Relaxed structures: ScInO3

In ScInO3, every Sc atom was replaced by Al or Ga. Each began in the structure of ScInO3, and the atoms and the lattice relaxed within its symmetry.

GaInO3 (R3c), held on the lattice of ScInO3, relaxed in PBEsol (VASP):
{"group": "R3c", "cell": {"a": 5.41, "c": 14.437}, "sites": [["Ga", "6a", 0, 0, 0.1421], ["In", "6a", 0, 0, 0.3589], ["O", "18b", 0.0173, 0.3828, 0.4163]]}
